Relaxed structures: K2AuAgO4

Films of K2AuAgO4 with (010) faces were cut to different thicknesses. Each has the bulk's composition, and bare surfaces. Indices refer to the conventional cell of the ordered crystal (Amm2). The in-plane lattice was held at the bulk's, and all atoms relaxed.

K2AuAgO4 (Amm2), relaxed in PBEsol:
{"group": "Amm2", "cell": {"a": 5.94, "b": 4.294, "c": 11.905}, "sites": [["Ag", "2a", 0, 0, 0.7127], ["Au", "2b", 0.5, 0, 0.7068], ["K", "2a", 0, 0, 0.0037], ["K", "2b", 0.5, 0, 0.4148], ["O", "4c", 0.2425, 0, 0.5977], ["O", "4c", 0.2544, 0, 0.8219]]}

K2AuAgO4 (Amm2), relaxed in r2SCAN:
{"group": "Amm2", "cell": {"a": 5.957, "b": 4.199, "c": 12.067}, "sites": [["Ag", "2a", 0, 0, 0.7126], ["Au", "2b", 0.5, 0, 0.7068], ["K", "2a", 0, 0, 0.0017], ["K", "2b", 0.5, 0, 0.4169], ["O", "4c", 0.2428, 0, 0.5987], ["O", "4c", 0.2544, 0, 0.8209]]}

The (010) surface of K2AuAgO4 (Amm2), 4.3 Å film, relaxed in HSE06:
16
Lattice="12.0602 0 0 0 5.9201 0 0 0 15.1469" pbc="T T F"
K 6.257 0 6.334
K 0.739 2.96 6.447
O 8.22 1.478 7.02
O 8.22 4.442 7.02
Ag 9.528 0 7.055
O 10.845 1.463 7.148
Au 9.54 2.96 7.066
O 10.845 4.457 7.148
O 4.815 1.463 7.999
O 4.815 4.457 7.999
Ag 3.498 0 8.092
O 2.189 1.478 8.127
Au 3.509 2.96 8.081
O 2.189 4.442 8.127
K 6.769 2.96 8.7
K 0.227 0 8.813

The (010) surface of K2AuAgO4 (Amm2), 4.3 Å film, relaxed in PBEsol:
16
Lattice="11.9054 0 0 0 5.9403 0 0 0 15.1469" pbc="T T F"
K 6.161 0 6.32
K 0.745 2.97 6.462
Ag 9.404 0 7.042
O 8.091 1.486 6.989
O 8.091 4.454 6.989
Au 9.42 2.97 7.054
O 10.73 1.465 7.154
O 10.73 4.475 7.154
O 4.777 1.465 7.993
O 4.777 4.475 7.993
Ag 3.451 0 8.105
Au 3.467 2.97 8.093
O 2.138 1.486 8.158
O 2.138 4.454 8.158
K 6.697 2.97 8.685
K 0.208 0 8.826

The (010) surface of K2AuAgO4 (Amm2), 4.3 Å film, relaxed in r2SCAN:
16
Lattice="12.0667 0 0 0 5.9572 0 0 0 15.1469" pbc="T T F"
K 6.268 0 6.313
K 0.732 2.979 6.454
O 8.212 1.49 7.029
O 8.212 4.467 7.029
Ag 9.532 0 7.085
Au 9.547 2.979 7.096
O 10.863 1.471 7.195
O 10.863 4.486 7.195
O 4.83 1.471 7.951
O 4.83 4.486 7.951
Ag 3.499 0 8.061
O 2.178 1.49 8.118
Au 3.513 2.979 8.051
O 2.178 4.467 8.118
K 6.765 2.979 8.693
K 0.235 0 8.834

The (010) surface of K2AuAgO4 (Amm2), 6.4 Å film, relaxed in HSE06:
24
Lattice="12.0602 0 0 0 5.9201 0 0 0 17.2937" pbc="T T F"
Ag 9.528 0 6.501
O 8.208 1.479 6.539
Au 9.538 2.96 6.519
O 8.208 4.441 6.539
K 6.18 0 6.562
O 10.856 1.463 6.556
K 0.824 2.96 6.563
O 10.856 4.457 6.556
Ag 3.468 0 8.647
K 11.936 0 8.647
O 4.824 1.437 8.647
O 2.175 1.506 8.647
Au 3.531 2.96 8.647
K 7.134 2.96 8.647
O 2.175 4.414 8.647
O 4.824 4.483 8.647
K 6.18 0 10.732
O 10.856 1.463 10.738
K 0.824 2.96 10.73
O 10.856 4.457 10.738
Ag 9.528 0 10.792
O 8.208 1.479 10.755
Au 9.538 2.96 10.775
O 8.208 4.441 10.755

The (010) surface of K2AuAgO4 (Amm2), 6.4 Å film, relaxed in PBEsol:
24
Lattice="11.9054 0 0 0 5.9403 0 0 0 17.2937" pbc="T T F"
Ag 9.402 0 6.542
K 6.086 0 6.594
O 8.08 1.488 6.575
O 10.74 1.464 6.588
K 0.827 2.97 6.595
Au 9.421 2.97 6.559
O 8.08 4.452 6.575
O 10.74 4.476 6.588
Ag 3.417 0 8.647
K 11.792 0 8.647
O 4.789 1.441 8.647
O 2.117 1.519 8.647
Au 3.491 2.97 8.647
K 7.036 2.97 8.647
O 2.117 4.422 8.647
O 4.789 4.499 8.647
K 6.086 0 10.7
O 8.08 1.488 10.719
O 10.74 1.464 10.706
K 0.827 2.97 10.699
Au 9.421 2.97 10.735
O 8.08 4.452 10.719
O 10.74 4.476 10.706
Ag 9.402 0 10.752

The (010) surface of K2AuAgO4 (Amm2), 6.4 Å film, relaxed in r2SCAN:
24
Lattice="12.0667 0 0 0 5.9572 0 0 0 17.2937" pbc="T T F"
K 6.184 0 6.602
Ag 9.529 0 6.595
O 8.199 1.493 6.621
O 10.875 1.469 6.634
K 0.823 2.979 6.606
Au 9.548 2.979 6.608
O 8.199 4.464 6.621
O 10.875 4.488 6.634
Ag 3.466 0 8.647
K 11.979 0 8.647
O 4.839 1.443 8.647
O 2.163 1.52 8.647
Au 3.537 2.979 8.647
K 7.102 2.979 8.647
O 2.163 4.437 8.647
O 4.839 4.514 8.647
K 6.184 0 10.692
Ag 9.529 0 10.699
O 8.199 1.493 10.673
O 10.875 1.469 10.659
K 0.823 2.979 10.688
Au 9.548 2.979 10.686
O 8.199 4.464 10.673
O 10.875 4.488 10.659

The (010) surface of K2AuAgO4 (Amm2), 8.6 Å film, relaxed in HSE06:
32
Lattice="12.0602 0 0 0 5.9201 0 0 0 19.4406" pbc="T T F"
K 6.177 0 6.477
K 0.827 2.96 6.486
Ag 9.528 0 6.668
O 8.212 1.479 6.696
O 10.854 1.462 6.725
Au 9.54 2.96 6.684
O 8.212 4.441 6.696
O 10.854 4.458 6.725
Ag 3.469 0 8.445
O 4.824 1.44 8.422
O 2.173 1.503 8.438
Au 3.529 2.96 8.435
O 2.173 4.417 8.438
O 4.824 4.481 8.422
K 12.017 0 8.722
K 7.055 2.96 8.715
K 5.987 0 10.718
K 1.025 2.96 10.726
Ag 9.499 0 10.996
O 10.854 1.44 11.018
O 8.203 1.503 11.002
Au 9.559 2.96 11.006
O 8.203 4.417 11.002
O 10.854 4.481 11.018
O 2.182 1.479 12.745
O 4.824 1.462 12.715
O 2.182 4.441 12.745
O 4.824 4.458 12.715
Ag 3.498 0 12.773
Au 3.51 2.96 12.757
K 0.146 0 12.964
K 6.857 2.96 12.954

The (010) surface of K2AuAgO4 (Amm2), 8.6 Å film, relaxed in PBEsol:
32
Lattice="11.9054 0 0 0 5.9403 0 0 0 19.4406" pbc="T T F"
K 6.089 0 6.511
K 0.824 2.97 6.525
Ag 9.403 0 6.739
O 8.083 1.487 6.76
O 10.739 1.464 6.792
Au 9.422 2.97 6.755
O 8.083 4.453 6.76
O 10.739 4.477 6.792
O 4.787 1.44 8.442
O 4.787 4.5 8.442
Ag 3.419 0 8.471
O 2.12 1.512 8.46
Au 3.489 2.97 8.458
O 2.12 4.428 8.46
K 11.864 0 8.762
K 6.963 2.97 8.75
K 5.911 0 10.678
K 1.01 2.97 10.69
Ag 9.372 0 10.97
O 10.739 1.44 10.998
O 8.073 1.512 10.981
Au 9.442 2.97 10.983
O 8.073 4.428 10.981
O 10.739 4.5 10.998
O 4.787 1.464 12.649
O 4.787 4.477 12.649
Ag 3.45 0 12.702
O 2.13 1.487 12.681
Au 3.469 2.97 12.686
O 2.13 4.453 12.681
K 0.136 0 12.929
K 6.776 2.97 12.915

The (010) surface of K2AuAgO4 (Amm2), 8.6 Å film, relaxed in r2SCAN:
32
Lattice="12.0667 0 0 0 5.9572 0 0 0 19.4406" pbc="T T F"
K 6.193 0 6.537
K 0.813 2.979 6.556
Ag 9.531 0 6.892
O 8.204 1.491 6.898
O 10.872 1.471 6.939
Au 9.547 2.979 6.903
O 8.204 4.467 6.898
O 10.872 4.486 6.939
O 4.839 1.445 8.433
O 4.839 4.512 8.433
Ag 3.467 0 8.471
O 2.162 1.517 8.456
Au 3.536 2.979 8.456
O 2.162 4.44 8.456
K 0.007 0 8.844
K 7.008 2.979 8.826
K 6.04 0 10.597
K 0.975 2.979 10.614
Ag 9.5 0 10.969
O 10.873 1.445 11.007
O 8.196 1.517 10.984
Au 9.57 2.979 10.985
O 8.196 4.44 10.984
O 10.873 4.512 11.007
Ag 3.498 0 12.548
O 2.17 1.491 12.543
O 4.839 1.471 12.502
Au 3.514 2.979 12.538
O 2.17 4.467 12.543
O 4.839 4.486 12.502
K 0.159 0 12.903
K 6.846 2.979 12.884

The (010) surface of K2AuAgO4 (Amm2), 10.7 Å film, relaxed in HSE06:
40
Lattice="12.0602 0 0 0 5.9201 0 0 0 21.5874" pbc="T T F"
K 6.174 0 6.504
Ag 9.529 0 6.523
K 0.833 2.96 6.507
Au 9.54 2.96 6.54
O 8.211 1.479 6.558
O 10.856 1.462 6.579
O 8.211 4.441 6.558
O 10.856 4.458 6.579
Ag 3.469 0 8.528
O 4.824 1.438 8.519
O 2.175 1.504 8.524
Au 3.53 2.96 8.522
O 2.175 4.416 8.524
O 4.824 4.482 8.519
K 11.986 0 8.615
K 7.085 2.96 8.611
K 6.005 0 10.794
Ag 9.499 0 10.794
O 10.857 1.442 10.794
O 8.198 1.5 10.794
K 1.006 2.96 10.794
Au 9.557 2.96 10.794
O 8.198 4.42 10.794
O 10.857 4.478 10.794
K 11.986 0 12.972
K 7.085 2.96 12.977
Ag 3.469 0 13.06
O 4.824 1.438 13.068
O 2.175 1.504 13.063
Au 3.53 2.96 13.065
O 2.175 4.416 13.063
O 4.824 4.482 13.068
O 8.211 1.479 15.03
O 10.856 1.462 15.009
Au 9.54 2.96 15.047
O 8.211 4.441 15.03
O 10.856 4.458 15.009
K 6.174 0 15.084
Ag 9.529 0 15.065
K 0.833 2.96 15.081

The (010) surface of K2AuAgO4 (Amm2), 10.7 Å film, relaxed in PBEsol:
40
Lattice="11.9054 0 0 0 5.9403 0 0 0 21.5874" pbc="T T F"
K 6.084 0 6.564
Ag 9.403 0 6.6
O 8.082 1.488 6.63
K 0.831 2.97 6.569
Au 9.423 2.97 6.618
O 8.082 4.452 6.63
O 10.742 1.463 6.65
O 10.742 4.477 6.65
Ag 3.419 0 8.573
O 4.787 1.439 8.561
O 2.121 1.513 8.566
Au 3.491 2.97 8.566
O 2.121 4.427 8.566
O 4.787 4.502 8.561
K 11.83 0 8.657
K 6.996 2.97 8.651
K 5.922 0 10.794
Ag 9.371 0 10.794
O 10.741 1.443 10.794
O 8.067 1.509 10.794
K 0.998 2.97 10.794
Au 9.439 2.97 10.794
O 8.067 4.432 10.794
O 10.741 4.497 10.794
K 11.83 0 12.931
K 6.996 2.97 12.936
Ag 3.419 0 13.015
O 4.787 1.439 13.026
O 2.121 1.513 13.021
Au 3.491 2.97 13.022
O 2.121 4.427 13.021
O 4.787 4.502 13.026
O 10.742 1.463 14.937
O 10.742 4.477 14.937
K 6.084 0 15.024
Ag 9.403 0 14.988
O 8.082 1.488 14.958
K 0.831 2.97 15.019
Au 9.423 2.97 14.97
O 8.082 4.452 14.958

The (010) surface of K2AuAgO4 (Amm2), 10.7 Å film, relaxed in r2SCAN:
40
Lattice="12.0667 0 0 0 5.9572 0 0 0 21.5874" pbc="T T F"
K 6.176 0 6.629
K 0.832 2.979 6.635
Ag 9.53 0 6.702
O 8.202 1.493 6.725
O 10.874 1.469 6.745
Au 9.549 2.979 6.716
O 8.202 4.465 6.725
O 10.874 4.488 6.745
Ag 3.467 0 8.633
O 4.84 1.443 8.617
O 2.164 1.519 8.621
Au 3.538 2.979 8.624
O 2.164 4.439 8.621
O 4.84 4.514 8.617
K 12.021 0 8.71
K 7.061 2.979 8.703
K 6.028 0 10.794
Ag 9.5 0 10.794
O 10.876 1.449 10.794
O 8.189 1.514 10.794
K 0.986 2.979 10.794
Au 9.567 2.979 10.794
O 8.189 4.444 10.794
O 10.876 4.508 10.794
K 12.021 0 12.877
K 7.061 2.979 12.885
Ag 3.467 0 12.954
O 4.84 1.443 12.971
O 2.164 1.519 12.967
Au 3.538 2.979 12.963
O 2.164 4.439 12.967
O 4.84 4.514 12.971
O 10.874 1.469 14.843
O 10.874 4.488 14.843
Ag 9.53 0 14.886
O 8.202 1.493 14.862
Au 9.549 2.979 14.872
O 8.202 4.465 14.862
K 6.176 0 14.958
K 0.832 2.979 14.952
